Relaxed structures from a DFT study of As on S's site in MoS2 (P63/mmc)

They can include metastable forms and reference structures, such as a clean host or a free molecule. Learned potentials proposed many of the starting structures, and made any amorphous part.

A periodic cell (AsMo18S35, charge -1), relaxed in r2SCAN+rVV10:
54
Lattice="9.5196 0 0 4.7598 8.2442 0 0 0 12.4361" pbc="T T T"
S 1.587 0.916 1.555
S 4.762 0.915 1.555
S 7.937 0.916 1.556
S 3.175 3.662 1.555
S 6.35 3.662 1.554
S 9.523 3.661 1.556
S 4.761 6.411 1.554
S 7.936 6.41 1.554
S 11.109 6.41 1.555
Mo 3.171 1.826 3.109
Mo 6.344 1.826 3.109
Mo 9.517 1.826 3.113
Mo 4.759 4.575 3.107
Mo 7.932 4.574 3.108
Mo 11.105 4.574 3.11
Mo 6.344 7.322 3.107
Mo 9.518 7.322 3.109
Mo 12.691 7.322 3.108
S 1.59 0.912 4.666
S 4.763 0.913 4.664
S 7.935 0.913 4.667
S 3.178 3.662 4.663
S 6.348 3.663 4.663
S 9.522 3.661 4.666
S 4.763 6.409 4.662
S 7.936 6.41 4.662
S 11.109 6.41 4.664
As 9.522 1.829 7.566
S 3.168 1.826 7.776
S 6.351 1.828 7.774
S 4.758 4.575 7.773
S 7.93 4.577 7.783
S 11.102 4.574 7.777
S 6.346 7.322 7.783
S 9.518 7.325 7.79
S 12.695 7.328 7.775
Mo 1.603 0.909 9.334
Mo 4.766 0.921 9.335
Mo 7.931 0.913 9.332
Mo 3.18 3.666 9.325
Mo 6.344 3.665 9.326
Mo 9.523 3.68 9.334
Mo 4.763 6.405 9.327
Mo 7.934 6.412 9.341
Mo 11.116 6.413 9.335
S 3.178 1.835 10.883
S 6.344 1.836 10.884
S 9.521 1.83 10.853
S 4.755 4.573 10.881
S 7.92 4.572 10.884
S 11.116 4.577 10.882
S 6.335 7.314 10.885
S 9.522 7.325 10.884
S 12.7 7.319 10.884

A periodic cell (AsMo18S35, charge +1), relaxed in r2SCAN+rVV10:
54
Lattice="9.5196 0 0 4.7598 8.2442 0 0 0 12.4361" pbc="T T T"
S 1.591 0.913 1.605
S 4.762 0.914 1.61
S 7.932 0.913 1.606
S 3.175 3.662 1.61
S 6.348 3.66 1.609
S 9.522 3.665 1.604
S 4.761 6.409 1.61
S 7.935 6.41 1.609
S 11.108 6.41 1.61
Mo 3.169 1.827 3.166
Mo 6.344 1.827 3.167
Mo 9.516 1.829 3.157
Mo 4.756 4.575 3.167
Mo 7.93 4.575 3.164
Mo 11.102 4.575 3.167
Mo 6.342 7.324 3.164
Mo 9.515 7.325 3.167
Mo 12.689 7.324 3.167
S 1.58 0.922 4.711
S 4.76 0.919 4.714
S 7.942 0.923 4.713
S 3.174 3.666 4.713
S 6.348 3.666 4.713
S 9.519 3.659 4.711
S 4.761 6.416 4.713
S 7.933 6.415 4.713
S 11.106 6.415 4.714
As 9.52 1.831 7.554
S 3.176 1.826 7.736
S 6.341 1.827 7.734
S 4.757 4.574 7.732
S 7.927 4.581 7.743
S 11.106 4.58 7.739
S 6.347 7.317 7.74
S 12.69 7.321 7.734
S 9.519 7.325 7.751
Mo 1.603 0.91 9.272
Mo 4.767 0.927 9.286
Mo 7.935 0.917 9.269
Mo 3.183 3.667 9.275
Mo 6.343 3.665 9.275
Mo 9.523 3.687 9.277
Mo 4.761 6.409 9.274
Mo 7.936 6.415 9.289
Mo 11.118 6.415 9.286
S 3.174 1.837 10.833
S 6.348 1.841 10.832
S 9.522 1.834 10.799
S 4.756 4.579 10.828
S 7.919 4.578 10.833
S 11.115 4.58 10.833
S 6.337 7.321 10.832
S 9.521 7.329 10.838
S 12.702 7.326 10.832

A periodic cell (AsMo18S35, atomic moments summing to 0.9 μB), relaxed in r2SCAN+rVV10:
54
Lattice="9.5196 0 0 4.7598 8.2442 0 0 0 12.4361" pbc="T T T"
S 1.59 0.914 1.562
S 4.763 0.914 1.562
S 7.937 0.913 1.562
S 3.176 3.661 1.562
S 6.35 3.66 1.562
S 9.524 3.661 1.561
S 4.763 6.409 1.562
S 7.936 6.409 1.562
S 11.11 6.409 1.562
Mo 3.171 1.825 3.116
Mo 6.344 1.825 3.116
Mo 9.517 1.826 3.116
Mo 4.758 4.574 3.115
Mo 7.931 4.573 3.115
Mo 11.104 4.573 3.116
Mo 6.344 7.322 3.115
Mo 9.517 7.322 3.115
Mo 12.691 7.322 3.116
S 1.587 0.916 4.668
S 4.762 0.915 4.667
S 7.938 0.917 4.669
S 3.177 3.664 4.667
S 6.348 3.664 4.666
S 9.521 3.661 4.668
S 4.763 6.411 4.666
S 7.936 6.412 4.666
S 11.108 6.412 4.667
As 9.52 1.829 7.572
S 3.17 1.826 7.775
S 6.346 1.827 7.773
S 4.756 4.573 7.772
S 7.928 4.577 7.783
S 11.104 4.574 7.778
S 6.345 7.319 7.781
S 9.519 7.324 7.79
S 12.693 7.323 7.774
Mo 1.604 0.908 9.323
Mo 4.767 0.923 9.33
Mo 7.933 0.914 9.32
Mo 3.182 3.665 9.319
Mo 6.343 3.665 9.32
Mo 9.524 3.683 9.326
Mo 4.762 6.406 9.319
Mo 7.936 6.413 9.334
Mo 11.117 6.413 9.33
S 9.521 1.83 10.841
S 3.176 1.835 10.874
S 6.346 1.837 10.874
S 4.755 4.574 10.87
S 7.918 4.574 10.874
S 11.116 4.577 10.874
S 6.335 7.316 10.874
S 9.521 7.326 10.877
S 12.701 7.32 10.874

A periodic cell (AsMo38S75, charge +1), relaxed in r2SCAN+rVV10:
114
Lattice="-11.1062 -8.2442 0 1.5866 -13.7404 0 -3.1732 -5.4962 12.4361" pbc="T T T"
S -7.932 -21.068 1.549
S -9.52 -18.32 1.548
S -7.934 -15.573 1.55
S -6.347 -12.824 1.549
S -0.001 -12.824 1.549
S -6.347 -18.32 1.552
S -4.761 -15.572 1.551
S -1.588 -15.572 1.551
S -9.521 -12.824 1.55
S -3.175 -12.824 1.551
S -11.107 -10.076 1.551
S -7.933 -10.075 1.55
S -4.761 -10.076 1.551
S -1.587 -10.076 1.551
S -6.346 -7.327 1.551
S -3.174 -7.328 1.551
S -0.001 -7.328 1.55
S -4.761 -4.579 1.552
S -1.588 -4.579 1.551
Mo -9.522 -20.151 3.102
Mo -6.348 -20.151 3.106
Mo -7.936 -17.404 3.105
Mo -4.763 -17.403 3.106
Mo -9.522 -14.655 3.104
Mo -6.35 -14.655 3.104
Mo -3.176 -14.655 3.105
Mo -0.003 -14.655 3.104
Mo -11.108 -11.906 3.105
Mo -7.935 -11.907 3.103
Mo -4.762 -11.907 3.104
Mo -1.589 -11.908 3.105
Mo -9.521 -9.158 3.104
Mo -6.348 -9.159 3.105
Mo -3.174 -9.159 3.105
Mo -0.001 -9.16 3.105
Mo -4.761 -6.411 3.106
Mo -1.588 -6.41 3.104
Mo -3.176 -3.662 3.105
S -7.936 -21.065 4.656
S -9.521 -18.32 4.656
S -6.348 -18.317 4.658
S -3.175 -18.317 4.658
S -11.108 -15.569 4.657
S -7.936 -15.569 4.657
S -4.763 -15.568 4.657
S -1.589 -15.569 4.657
S -9.521 -12.821 4.657
S -6.349 -12.821 4.656
S -3.176 -12.821 4.657
S -0.001 -12.821 4.655
S -11.108 -10.073 4.657
S -7.935 -10.073 4.657
S -4.761 -10.073 4.657
S -1.589 -10.073 4.657
S -6.348 -7.325 4.659
S -3.174 -7.325 4.658
S -1.588 -4.576 4.657
As -9.519 -20.153 7.58
S -11.105 -22.909 7.765
S -6.339 -20.151 7.764
S -11.11 -17.404 7.764
S -7.925 -17.402 7.764
S -4.747 -17.399 7.762
S -1.581 -17.408 7.765
S -12.694 -14.662 7.765
S -9.518 -14.667 7.769
S -6.342 -14.657 7.766
S -3.166 -14.653 7.768
S -11.104 -11.926 7.763
S -7.936 -11.916 7.767
S -4.765 -11.908 7.766
S -1.594 -11.908 7.764
S -9.519 -9.169 7.764
S -6.356 -9.161 7.769
S -3.186 -9.157 7.762
S -4.76 -6.413 7.765
Mo -9.519 -23.83 9.309
Mo -11.115 -21.073 9.311
Mo -7.92 -21.074 9.312
Mo -12.704 -18.316 9.309
Mo -9.517 -18.305 9.313
Mo -6.333 -18.315 9.309
Mo -3.168 -18.319 9.315
Mo -11.11 -15.574 9.319
Mo -7.925 -15.573 9.319
Mo -4.751 -15.568 9.315
Mo -1.581 -15.576 9.318
Mo -12.692 -12.83 9.316
Mo -9.519 -12.833 9.318
Mo -6.346 -12.825 9.318
Mo -3.177 -12.819 9.318
Mo -7.936 -10.083 9.32
Mo -4.767 -10.073 9.317
Mo -6.344 -7.324 9.319
Mo -3.176 -7.327 9.316
S -9.519 -20.152 10.836
S -11.099 -22.912 10.864
S -7.941 -22.913 10.865
S -12.702 -20.139 10.865
S -6.339 -20.138 10.866
S -11.123 -17.406 10.866
S -7.915 -17.404 10.867
S -4.754 -17.4 10.866
S -1.584 -17.407 10.869
S -12.697 -14.658 10.871
S -9.52 -14.664 10.871
S -6.34 -14.655 10.87
S -3.17 -14.653 10.87
S -11.106 -11.914 10.867
S -7.936 -11.915 10.871
S -4.765 -11.905 10.87
S -6.353 -9.159 10.871
S -3.18 -9.158 10.867
S -4.76 -6.409 10.869

A periodic cell (AsMo38S75, atomic moments summing to 0.9 μB), relaxed in r2SCAN+rVV10:
114
Lattice="-11.1062 -8.2442 0 1.5866 -13.7404 0 -3.1732 -5.4962 12.4361" pbc="T T T"
S -7.934 -21.069 1.554
S -9.52 -18.321 1.553
S -6.347 -18.321 1.554
S -7.934 -15.572 1.553
S -4.762 -15.573 1.554
S -1.589 -15.573 1.554
S -9.521 -12.825 1.554
S -6.348 -12.825 1.553
S -3.175 -12.825 1.554
S -0.001 -12.825 1.554
S -11.107 -10.077 1.554
S -7.934 -10.077 1.554
S -4.761 -10.076 1.554
S -1.588 -10.077 1.554
S -6.347 -7.328 1.554
S -3.174 -7.328 1.554
S -0.001 -7.328 1.553
S -4.761 -4.58 1.554
S -1.588 -4.58 1.554
Mo -9.52 -20.151 3.111
Mo -6.346 -20.15 3.11
Mo -7.933 -17.402 3.11
Mo -4.76 -17.402 3.111
Mo -9.52 -14.655 3.11
Mo -6.347 -14.654 3.11
Mo -3.175 -14.655 3.111
Mo -0.001 -14.656 3.11
Mo -11.107 -11.907 3.11
Mo -7.934 -11.907 3.11
Mo -4.761 -11.907 3.11
Mo -1.588 -11.907 3.11
Mo -9.52 -9.159 3.11
Mo -6.347 -9.158 3.111
Mo -3.174 -9.159 3.11
Mo 0 -9.159 3.109
Mo -4.76 -6.41 3.111
Mo -1.587 -6.41 3.11
Mo -3.174 -3.663 3.111
S -7.934 -21.068 4.665
S -9.521 -18.32 4.664
S -6.348 -18.319 4.666
S -3.175 -18.319 4.666
S -11.107 -15.571 4.665
S -7.935 -15.571 4.665
S -4.762 -15.571 4.666
S -1.589 -15.571 4.666
S -9.521 -12.823 4.665
S -6.349 -12.823 4.665
S -3.176 -12.823 4.665
S -0.002 -12.823 4.665
S -11.108 -10.076 4.666
S -7.935 -10.075 4.666
S -4.761 -10.075 4.666
S -1.588 -10.075 4.665
S -6.348 -7.327 4.666
S -3.174 -7.327 4.666
S -1.588 -4.579 4.666
As -9.519 -20.151 7.579
S -11.102 -22.905 7.77
S -6.346 -20.15 7.771
S -11.11 -17.406 7.771
S -7.93 -17.405 7.771
S -4.751 -17.398 7.769
S -1.581 -17.405 7.77
S -12.694 -14.661 7.769
S -9.519 -14.665 7.774
S -6.342 -14.656 7.772
S -3.165 -14.651 7.774
S -11.105 -11.92 7.77
S -7.936 -11.912 7.772
S -4.763 -11.904 7.771
S -1.59 -11.904 7.77
S -9.523 -9.164 7.771
S -6.356 -9.157 7.774
S -3.183 -9.155 7.769
S -4.762 -6.409 7.77
Mo -9.519 -23.833 9.32
Mo -11.122 -21.077 9.323
Mo -7.923 -21.076 9.324
Mo -12.707 -18.313 9.32
Mo -9.521 -18.308 9.324
Mo -6.335 -18.315 9.319
Mo -3.169 -18.319 9.323
Mo -11.113 -15.575 9.328
Mo -7.926 -15.573 9.327
Mo -4.753 -15.568 9.323
Mo -1.584 -15.577 9.327
Mo -12.694 -12.832 9.324
Mo -9.52 -12.835 9.326
Mo -6.348 -12.825 9.324
Mo -3.179 -12.819 9.327
Mo -7.938 -10.084 9.328
Mo -4.769 -10.072 9.324
Mo -6.345 -7.324 9.327
Mo -3.178 -7.326 9.324
S -9.522 -20.153 10.848
S -11.099 -22.909 10.878
S -7.94 -22.91 10.878
S -12.7 -20.14 10.878
S -6.342 -20.141 10.877
S -11.119 -17.405 10.879
S -7.921 -17.404 10.877
S -4.754 -17.398 10.877
S -1.583 -17.406 10.879
S -12.697 -14.658 10.881
S -9.519 -14.664 10.879
S -6.34 -14.654 10.879
S -3.167 -14.651 10.878
S -11.106 -11.917 10.879
S -7.935 -11.914 10.88
S -4.765 -11.902 10.879
S -6.354 -9.156 10.879
S -3.182 -9.155 10.878
S -4.761 -6.407 10.879

A periodic cell (AsMo38S75, charge -1), relaxed in r2SCAN+rVV10:
114
Lattice="-11.1062 -8.2442 0 1.5866 -13.7404 0 -3.1732 -5.4962 12.4361" pbc="T T T"
S -7.935 -21.07 1.553
S -9.521 -18.323 1.552
S -6.347 -18.322 1.553
S -7.934 -15.573 1.552
S -4.761 -15.573 1.553
S -1.588 -15.574 1.553
S -9.521 -12.826 1.554
S -6.348 -12.826 1.553
S -3.175 -12.825 1.553
S -0.001 -12.825 1.553
S -11.107 -10.078 1.553
S -7.934 -10.078 1.553
S -4.761 -10.078 1.554
S -1.588 -10.078 1.552
S -6.347 -7.33 1.553
S -3.175 -7.329 1.554
S -0.001 -7.329 1.553
S -4.761 -4.582 1.554
S -1.588 -4.582 1.554
Mo -9.521 -20.154 3.11
Mo -6.347 -20.154 3.108
Mo -7.934 -17.406 3.107
Mo -4.761 -17.406 3.108
Mo -9.521 -14.658 3.108
Mo -6.348 -14.658 3.109
Mo -3.175 -14.658 3.109
Mo -0.002 -14.658 3.107
Mo -11.107 -11.91 3.109
Mo -7.934 -11.91 3.109
Mo -4.761 -11.91 3.109
Mo -1.589 -11.91 3.107
Mo -9.521 -9.162 3.107
Mo -6.348 -9.162 3.11
Mo -3.175 -9.162 3.109
Mo -0.002 -9.162 3.107
Mo -4.761 -6.414 3.11
Mo -1.588 -6.414 3.109
Mo -3.175 -3.666 3.109
S -7.933 -21.071 4.663
S -9.521 -18.32 4.663
S -6.347 -18.321 4.664
S -3.175 -18.321 4.665
S -11.107 -15.574 4.664
S -7.934 -15.574 4.664
S -4.761 -15.574 4.665
S -1.588 -15.573 4.664
S -9.521 -12.826 4.665
S -6.348 -12.826 4.665
S -3.174 -12.826 4.665
S -0.003 -12.827 4.663
S -11.107 -10.078 4.664
S -7.935 -10.078 4.665
S -4.761 -10.077 4.665
S -1.588 -10.078 4.664
S -6.348 -7.329 4.665
S -3.174 -7.33 4.665
S -1.587 -4.582 4.665
As -9.52 -20.152 7.582
S -11.104 -22.898 7.777
S -6.351 -20.151 7.777
S -11.106 -17.408 7.778
S -7.934 -17.407 7.777
S -4.756 -17.401 7.775
S -1.584 -17.403 7.775
S -12.694 -14.659 7.775
S -9.519 -14.662 7.779
S -6.345 -14.657 7.776
S -3.169 -14.652 7.779
S -11.106 -11.913 7.775
S -7.936 -11.909 7.776
S -4.761 -11.906 7.776
S -1.584 -11.907 7.778
S -9.523 -9.158 7.778
S -6.353 -9.158 7.779
S -3.179 -9.158 7.775
S -4.763 -6.41 7.775
Mo -9.52 -23.823 9.33
Mo -11.116 -21.073 9.339
Mo -7.923 -21.074 9.339
Mo -12.7 -18.317 9.33
Mo -9.52 -18.308 9.339
Mo -6.341 -18.316 9.33
Mo -3.171 -18.318 9.329
Mo -11.11 -15.572 9.334
Mo -7.929 -15.572 9.335
Mo -4.756 -15.57 9.331
Mo -1.585 -15.574 9.334
Mo -12.693 -12.826 9.33
Mo -9.52 -12.828 9.331
Mo -6.347 -12.824 9.33
Mo -3.175 -12.82 9.335
Mo -7.935 -10.079 9.335
Mo -4.764 -10.073 9.331
Mo -6.346 -7.325 9.334
Mo -3.177 -7.326 9.329
S -11.102 -22.912 10.89
S -7.938 -22.913 10.89
S -9.52 -20.152 10.866
S -12.701 -20.142 10.89
S -6.339 -20.142 10.89
S -11.12 -17.403 10.89
S -7.921 -17.402 10.89
S -4.756 -17.401 10.885
S -1.586 -17.407 10.885
S -12.697 -14.657 10.885
S -9.52 -14.659 10.886
S -6.343 -14.655 10.886
S -3.171 -14.654 10.886
S -11.107 -11.914 10.885
S -7.934 -11.913 10.886
S -4.764 -11.905 10.886
S -6.35 -9.159 10.886
S -3.179 -9.157 10.885
S -4.76 -6.409 10.886

A periodic cell (AsMo18S35, charge +1), relaxed in HSE06:
54
Lattice="9.5196 0 0 4.7598 8.2442 0 0 0 12.4361" pbc="T T T"
S 1.589 0.912 1.624
S 4.761 0.913 1.629
S 7.931 0.911 1.625
S 3.174 3.661 1.629
S 6.346 3.659 1.628
S 9.521 3.664 1.623
S 4.76 6.408 1.629
S 7.934 6.409 1.628
S 11.107 6.409 1.629
Mo 3.169 1.827 3.166
Mo 6.344 1.827 3.167
Mo 9.516 1.828 3.157
Mo 4.756 4.575 3.167
Mo 7.93 4.575 3.164
Mo 11.101 4.575 3.167
Mo 6.342 7.324 3.164
Mo 9.515 7.325 3.167
Mo 12.689 7.324 3.167
S 1.579 0.921 4.692
S 4.758 0.918 4.696
S 7.941 0.922 4.694
S 3.172 3.665 4.694
S 6.347 3.665 4.694
S 9.518 3.658 4.691
S 4.76 6.415 4.694
S 7.932 6.414 4.694
S 11.105 6.414 4.695
As 9.521 1.832 7.573
S 3.177 1.827 7.755
S 6.343 1.828 7.753
S 4.759 4.575 7.751
S 7.929 4.582 7.762
S 11.108 4.581 7.758
S 6.349 7.319 7.76
S 9.521 7.326 7.77
S 12.691 7.322 7.753
Mo 1.603 0.911 9.272
Mo 4.767 0.927 9.286
Mo 7.935 0.917 9.269
Mo 3.183 3.667 9.275
Mo 6.343 3.666 9.275
Mo 9.523 3.687 9.277
Mo 4.761 6.409 9.274
Mo 7.936 6.415 9.289
Mo 11.119 6.415 9.286
S 3.176 1.839 10.814
S 6.349 1.842 10.813
S 9.523 1.835 10.78
S 4.758 4.58 10.809
S 7.92 4.58 10.814
S 11.117 4.582 10.814
S 6.338 7.322 10.813
S 9.522 7.33 10.819
S 12.704 7.327 10.814

A periodic cell (AsMo18S35, net moment 1 μB), relaxed in HSE06:
54
Lattice="9.5196 0 0 4.7598 8.2442 0 0 0 12.4361" pbc="T T T"
S 1.588 0.912 1.581
S 4.762 0.913 1.581
S 7.935 0.912 1.581
S 3.175 3.659 1.581
S 6.349 3.658 1.581
S 9.522 3.66 1.58
S 4.761 6.408 1.581
S 7.935 6.408 1.58
S 11.108 6.408 1.581
Mo 3.171 1.825 3.116
Mo 6.344 1.825 3.116
Mo 9.517 1.826 3.116
Mo 4.758 4.573 3.115
Mo 7.931 4.573 3.115
Mo 11.103 4.573 3.116
Mo 6.344 7.322 3.115
Mo 9.517 7.322 3.115
Mo 12.69 7.322 3.116
S 1.585 0.915 4.649
S 4.76 0.914 4.649
S 3.175 3.663 4.648
S 6.347 3.663 4.648
S 9.52 3.66 4.649
S 4.761 6.41 4.647
S 7.934 6.411 4.647
S 11.107 6.411 4.648
S 7.936 0.916 4.65
As 9.521 1.83 7.59
S 3.172 1.827 7.794
S 6.348 1.828 7.792
S 4.758 4.574 7.791
S 7.93 4.578 7.802
S 11.105 4.576 7.796
S 6.346 7.32 7.8
S 9.52 7.325 7.809
S 12.694 7.324 7.793
Mo 1.604 0.909 9.323
Mo 4.767 0.923 9.33
Mo 7.933 0.914 9.32
Mo 3.182 3.666 9.319
Mo 6.343 3.665 9.32
Mo 9.524 3.683 9.326
Mo 4.762 6.406 9.319
Mo 7.936 6.413 9.334
Mo 11.117 6.413 9.33
S 9.523 1.831 10.823
S 3.177 1.836 10.855
S 6.347 1.838 10.855
S 4.757 4.575 10.851
S 7.92 4.575 10.856
S 11.117 4.578 10.855
S 6.337 7.317 10.855
S 9.523 7.327 10.858
S 12.702 7.322 10.855

A periodic cell (AsMo18S35, charge -1), relaxed in HSE06:
54
Lattice="9.5196 0 0 4.7598 8.2442 0 0 0 12.4361" pbc="T T T"
S 1.586 0.914 1.574
S 4.761 0.913 1.574
S 7.935 0.915 1.575
S 3.173 3.661 1.574
S 6.349 3.661 1.573
S 9.522 3.66 1.575
S 4.76 6.41 1.573
S 7.934 6.408 1.573
S 11.107 6.409 1.574
Mo 3.171 1.825 3.109
Mo 6.344 1.826 3.109
Mo 9.517 1.825 3.113
Mo 4.758 4.574 3.107
Mo 7.931 4.574 3.108
Mo 11.104 4.574 3.11
Mo 6.344 7.322 3.107
Mo 9.518 7.322 3.109
Mo 12.691 7.322 3.108
S 1.588 0.911 4.647
S 4.761 0.912 4.645
S 7.933 0.912 4.648
S 3.177 3.661 4.644
S 6.346 3.662 4.644
S 9.521 3.66 4.647
S 4.761 6.408 4.644
S 7.934 6.409 4.644
S 11.107 6.409 4.645
As 9.523 1.83 7.585
S 3.169 1.827 7.795
S 6.352 1.829 7.793
S 4.759 4.576 7.792
S 7.932 4.578 7.802
S 11.104 4.575 7.795
S 6.347 7.324 7.802
S 9.519 7.326 7.809
S 12.696 7.329 7.794
Mo 1.603 0.909 9.334
Mo 4.767 0.922 9.335
Mo 7.931 0.913 9.332
Mo 3.18 3.666 9.325
Mo 6.344 3.665 9.326
Mo 9.524 3.681 9.334
Mo 4.763 6.405 9.327
Mo 7.934 6.412 9.341
Mo 11.116 6.413 9.335
S 9.523 1.831 10.834
S 3.179 1.837 10.864
S 6.346 1.837 10.866
S 4.757 4.574 10.862
S 7.921 4.573 10.865
S 11.117 4.578 10.863
S 6.337 7.316 10.866
S 9.524 7.327 10.865
S 12.701 7.32 10.865

A periodic cell (AsMo18S35, charge +1), relaxed in DD-RSH-CAM:
54
Lattice="9.5196 0 0 4.7598 8.2442 0 0 0 12.4361" pbc="T T T"
S 1.589 0.912 1.625
S 4.761 0.913 1.629
S 7.931 0.911 1.625
S 3.174 3.661 1.63
S 6.346 3.659 1.629
S 9.521 3.664 1.623
S 4.76 6.408 1.629
S 7.934 6.409 1.628
S 11.107 6.409 1.63
Mo 3.169 1.827 3.166
Mo 6.343 1.827 3.167
Mo 9.516 1.828 3.157
Mo 4.756 4.575 3.167
Mo 7.93 4.575 3.164
Mo 11.101 4.575 3.167
Mo 6.342 7.324 3.164
Mo 9.515 7.325 3.167
Mo 12.689 7.324 3.167
S 1.579 0.921 4.691
S 4.759 0.918 4.695
S 7.941 0.923 4.693
S 3.173 3.665 4.694
S 6.347 3.666 4.694
S 9.518 3.658 4.691
S 4.76 6.415 4.694
S 7.932 6.414 4.693
S 11.105 6.415 4.695
As 9.521 1.832 7.574
S 3.177 1.827 7.755
S 6.343 1.828 7.753
S 4.759 4.575 7.752
S 7.928 4.582 7.763
S 11.108 4.581 7.758
S 6.349 7.318 7.76
S 9.521 7.326 7.77
S 12.691 7.322 7.753
Mo 1.603 0.911 9.272
Mo 4.767 0.927 9.286
Mo 7.935 0.917 9.269
Mo 3.183 3.668 9.275
Mo 6.343 3.666 9.275
Mo 9.524 3.687 9.277
Mo 4.761 6.409 9.274
Mo 7.937 6.415 9.289
Mo 11.119 6.415 9.286
S 3.176 1.838 10.813
S 6.349 1.842 10.813
S 9.523 1.835 10.78
S 4.758 4.58 10.809
S 7.92 4.58 10.814
S 11.116 4.581 10.814
S 6.338 7.322 10.813
S 9.522 7.33 10.818
S 12.704 7.327 10.813

A periodic cell (AsMo18S35, net moment 1 μB), relaxed in DD-RSH-CAM:
54
Lattice="9.5196 0 0 4.7598 8.2442 0 0 0 12.4361" pbc="T T T"
S 1.588 0.913 1.581
S 4.762 0.913 1.581
S 7.935 0.912 1.582
S 3.175 3.659 1.582
S 6.349 3.659 1.581
S 9.522 3.66 1.581
S 4.761 6.408 1.581
S 7.935 6.408 1.581
S 11.108 6.408 1.582
Mo 3.171 1.825 3.116
Mo 6.344 1.825 3.116
Mo 9.517 1.825 3.116
Mo 4.758 4.573 3.115
Mo 7.931 4.573 3.115
Mo 11.103 4.573 3.116
Mo 6.343 7.321 3.115
Mo 9.517 7.322 3.115
Mo 12.69 7.321 3.116
S 1.585 0.915 4.649
S 4.761 0.914 4.648
S 7.937 0.916 4.65
S 3.176 3.663 4.647
S 6.347 3.663 4.647
S 9.52 3.66 4.649
S 4.761 6.41 4.647
S 7.934 6.411 4.647
S 11.107 6.411 4.648
As 9.521 1.83 7.591
S 3.172 1.827 7.794
S 6.348 1.828 7.792
S 4.758 4.574 7.791
S 7.93 4.578 7.802
S 11.105 4.575 7.797
S 6.346 7.32 7.801
S 9.52 7.324 7.809
S 12.694 7.324 7.793
Mo 1.604 0.909 9.323
Mo 4.767 0.923 9.33
Mo 7.933 0.914 9.32
Mo 3.182 3.666 9.319
Mo 6.343 3.665 9.32
Mo 9.524 3.684 9.326
Mo 4.762 6.406 9.319
Mo 7.936 6.413 9.334
Mo 11.117 6.413 9.33
S 9.523 1.831 10.822
S 3.177 1.836 10.854
S 6.347 1.838 10.854
S 4.757 4.575 10.851
S 7.919 4.575 10.855
S 11.117 4.578 10.855
S 6.337 7.317 10.855
S 9.522 7.327 10.858
S 12.702 7.321 10.855

A periodic cell (AsMo18S35, charge -1), relaxed in DD-RSH-CAM:
54
Lattice="9.5196 0 0 4.7598 8.2442 0 0 0 12.4361" pbc="T T T"
S 1.586 0.915 1.575
S 4.761 0.914 1.574
S 7.936 0.915 1.575
S 3.173 3.661 1.575
S 6.349 3.661 1.574
S 9.522 3.66 1.575
S 4.76 6.41 1.573
S 7.934 6.409 1.573
S 11.107 6.409 1.574
Mo 3.171 1.825 3.109
Mo 6.344 1.826 3.109
Mo 9.517 1.825 3.113
Mo 4.758 4.574 3.107
Mo 7.931 4.573 3.108
Mo 11.104 4.574 3.11
Mo 6.344 7.322 3.107
Mo 9.518 7.322 3.109
Mo 12.69 7.322 3.108
S 1.588 0.911 4.646
S 4.761 0.912 4.645
S 7.933 0.912 4.647
S 3.177 3.661 4.644
S 6.347 3.662 4.644
S 9.521 3.66 4.646
S 4.762 6.408 4.643
S 7.935 6.409 4.643
S 11.108 6.409 4.645
As 9.523 1.83 7.585
S 3.169 1.827 7.795
S 6.352 1.829 7.793
S 4.759 4.576 7.792
S 7.932 4.578 7.802
S 11.103 4.575 7.796
S 6.347 7.323 7.802
S 9.519 7.325 7.809
S 12.696 7.329 7.794
Mo 1.603 0.909 9.334
Mo 4.767 0.922 9.335
Mo 7.931 0.913 9.332
Mo 3.18 3.666 9.325
Mo 6.344 3.665 9.326
Mo 9.524 3.681 9.334
Mo 4.763 6.405 9.327
Mo 7.934 6.412 9.341
Mo 11.116 6.413 9.335
S 9.523 1.831 10.834
S 3.179 1.836 10.864
S 6.346 1.837 10.865
S 4.756 4.574 10.861
S 7.921 4.573 10.864
S 11.117 4.578 10.863
S 6.336 7.315 10.865
S 9.523 7.326 10.865
S 12.701 7.32 10.865
